Relaxed structures: Zn2Si2P3As

In Zn2Si2P3As, one As atom in 4 was replaced by Se, Sn or Sb. All runs used one cell of 32 atoms, in which the atoms and the lattice relaxed.

Se substituting for As in Zn2Si2P3As (C2), 1 in 4, relaxed in r2SCAN (VASP):
32
Lattice="2.4667 5.4107 -4.8705 -2.4667 5.4107 4.8705 11.841 0 -0.0023" pbc="T T T"
Zn 12.463 5.405 -4.242
P 4.777 4.114 -3.569
P 10.683 6.806 -3.555
Si 8.972 5.526 -2.887
P 1.24 4.011 -2.447
P 7.139 6.725 -2.442
Si 11.285 2.786 -1.86
Si 5.352 5.482 -1.865
Si 11.265 8.183 -1.857
P 9.545 4.098 -1.264
P 3.627 6.827 -1.316
Zn 1.841 5.42 -0.658
Zn 7.757 2.694 -0.613
Zn 7.825 8.053 -0.647
As 0 1.461 0
As 5.921 4.172 -0.001
As 0 6.868 0
Se 5.921 9.652 -0.001
Zn 4.084 2.694 0.611
Zn 4.016 8.053 0.645
Zn 10 5.42 0.655
P 2.296 4.098 1.262
P 8.214 6.827 1.314
Si 0.556 2.786 1.858
Si 6.489 5.482 1.862
Si 0.576 8.183 1.854
P -1.24 4.011 2.447
P 4.702 6.725 2.439
Si 2.869 5.526 2.885
P 7.064 4.114 3.566
P 1.158 6.806 3.552
Zn -0.622 5.405 4.24

Se substituting for As in Zn2Si2P3As (C2), 1 in 4, relaxed in PBEsol (VASP):
32
Lattice="2.4612 5.3957 -4.8554 -2.4612 5.3957 4.8554 11.8232 0 0.002" pbc="T T T"
Zn 12.444 5.387 -4.221
P 4.774 4.104 -3.571
P 10.674 6.788 -3.557
Si 8.955 5.515 -2.883
P 1.243 4.01 -2.437
P 7.124 6.721 -2.434
Si 11.271 2.779 -1.854
Si 5.342 5.468 -1.859
Si 11.244 8.158 -1.846
P 9.526 4.086 -1.253
P 3.614 6.807 -1.299
Zn 1.845 5.4 -0.652
Zn 7.751 2.691 -0.612
Zn 7.809 8.034 -0.642
As 0 1.444 0
As 5.912 4.147 0.001
As 0 6.829 0
Se 5.912 9.611 0.001
Zn 4.072 2.691 0.614
Zn 4.014 8.034 0.644
Zn 9.978 5.4 0.654
P 2.297 4.086 1.255
P 8.21 6.807 1.301
Si 0.58 8.158 1.848
Si 0.553 2.779 1.856
Si 6.481 5.468 1.861
P 10.58 4.01 2.439
P 4.699 6.721 2.436
Si 2.868 5.515 2.885
P 7.049 4.104 3.573
P 1.149 6.788 3.559
Zn -0.621 5.387 4.223

Sn substituting for As in Zn2Si2P3As (C2), 1 in 4, spin-polarized, relaxed in r2SCAN (VASP):
32
Lattice="2.4471 5.4381 -4.8612 -2.4471 5.4381 4.8612 11.9361 0 0.0935" pbc="T T T"
Zn 12.506 5.477 -4.159
P 4.779 4.139 -3.548
P 10.765 6.915 -3.445
Si 9.079 5.548 -2.853
P 13.109 4.052 -2.387
P 7.195 6.754 -2.405
Si 11.346 2.799 -1.764
Si 5.404 5.499 -1.828
Si 11.389 8.278 -1.755
P 3.621 6.809 -1.328
P 9.634 4.148 -1.155
Zn 1.801 5.424 -0.682
Zn 7.825 2.727 -0.559
Zn 7.949 8.008 -0.578
As 0 1.479 0
As 5.968 4.192 0.047
As 0 6.934 0
Sn 5.968 9.538 0.047
Zn 4.111 2.727 0.653
Zn 3.987 8.008 0.672
Zn 10.135 5.424 0.776
P 2.302 4.148 1.248
P 8.315 6.809 1.422
Si 0.547 8.278 1.849
Si 0.59 2.799 1.858
Si 6.532 5.499 1.921
P -1.173 4.052 2.48
P 4.741 6.754 2.498
Si 2.857 5.548 2.947
P 1.171 6.915 3.538
P 7.157 4.139 3.641
Zn -0.57 5.477 4.253

Sn substituting for As in Zn2Si2P3As (C2), 1 in 4, spin-polarized, relaxed in PBEsol (VASP):
32
Lattice="2.4383 5.4169 -4.8443 -2.4383 5.4169 4.8443 11.9237 0 0.1085" pbc="T T T"
Zn 12.474 5.458 -4.137
P 4.779 4.122 -3.543
P 10.751 6.894 -3.433
Si 9.065 5.524 -2.834
P 13.087 4.053 -2.369
P 7.185 6.741 -2.391
Si 5.398 5.477 -1.817
Si 11.331 2.789 -1.744
Si 11.377 8.252 -1.735
P 3.611 6.78 -1.312
P 9.614 4.133 -1.126
Zn 1.801 5.401 -0.682
Zn 7.946 7.971 -0.565
Zn 7.816 2.714 -0.55
As 0 1.455 0
As 0 6.893 0
As 5.962 4.161 0.054
Sn 5.962 9.486 0.054
Zn 4.107 2.714 0.658
Zn 3.978 7.971 0.674
Zn 10.123 5.401 0.79
P 2.31 4.133 1.234
P 8.313 6.78 1.421
Si 0.547 8.252 1.844
Si 0.592 2.789 1.853
Si 6.525 5.477 1.926
P -1.163 4.053 2.477
P 4.738 6.741 2.499
Si 2.858 5.524 2.943
P 1.173 6.894 3.541
P 7.145 4.122 3.651
Zn -0.551 5.458 4.246

Sb substituting for As in Zn2Si2P3As (C2), 1 in 4, relaxed in r2SCAN (VASP):
32
Lattice="2.4772 5.4502 -4.8836 -2.4772 5.4502 4.8836 11.9 0 0.002" pbc="T T T"
Zn 12.51 5.466 -4.255
P 4.758 4.151 -3.563
P 10.747 6.895 -3.542
Si 9.027 5.571 -2.918
P 13.097 4.048 -2.464
P 7.19 6.775 -2.432
Si 11.325 2.798 -1.856
Si 5.39 5.521 -1.86
Si 11.37 8.277 -1.861
P 9.602 4.142 -1.253
P 3.621 6.841 -1.336
Zn 1.819 5.44 -0.676
Zn 7.796 2.721 -0.625
Zn 7.925 8.101 -0.647
As 0 1.474 0
As 5.95 4.197 0.001
As 0 6.941 0
Sb 5.95 9.581 0.001
Zn 4.105 2.721 0.627
Zn 3.975 8.101 0.649
Zn 10.081 5.44 0.678
P 2.298 4.142 1.255
P 8.279 6.841 1.338
Si 0.575 2.798 1.858
Si 6.51 5.521 1.862
Si 0.53 8.277 1.863
P 4.71 6.775 2.434
P -1.197 4.048 2.466
Si 2.873 5.571 2.921
P 1.153 6.895 3.544
P 7.142 4.151 3.565
Zn -0.61 5.466 4.257

Sb substituting for As in Zn2Si2P3As (C2), 1 in 4, relaxed in PBEsol (VASP):
32
Lattice="2.4694 5.4332 -4.8692 -2.4694 5.4332 4.8692 11.8804 0 0.0112" pbc="T T T"
Zn 12.479 5.449 -4.238
P 4.755 4.136 -3.562
P 10.732 6.877 -3.54
Si 9.01 5.553 -2.909
P 13.071 4.053 -2.45
P 7.175 6.766 -2.424
Si 5.381 5.503 -1.853
Si 11.351 8.255 -1.851
Si 11.304 2.792 -1.843
P 3.609 6.818 -1.322
P 9.579 4.132 -1.232
Zn 1.818 5.425 -0.673
Zn 7.786 2.713 -0.623
Zn 7.918 8.063 -0.64
As 0 1.455 0
As 5.94 4.169 0.006
As 0 6.908 0
Sb 5.94 9.533 0.006
Zn 4.095 2.713 0.634
Zn 10.063 5.425 0.684
Zn 3.963 8.063 0.651
P 2.301 4.132 1.243
P 8.271 6.818 1.334
Si 0.576 2.792 1.854
Si 6.5 5.503 1.864
Si 0.529 8.255 1.862
P 4.705 6.766 2.435
P -1.191 4.053 2.461
Si 2.871 5.553 2.92
P 7.125 4.136 3.573
P 1.149 6.877 3.551
Zn -0.599 5.449 4.25
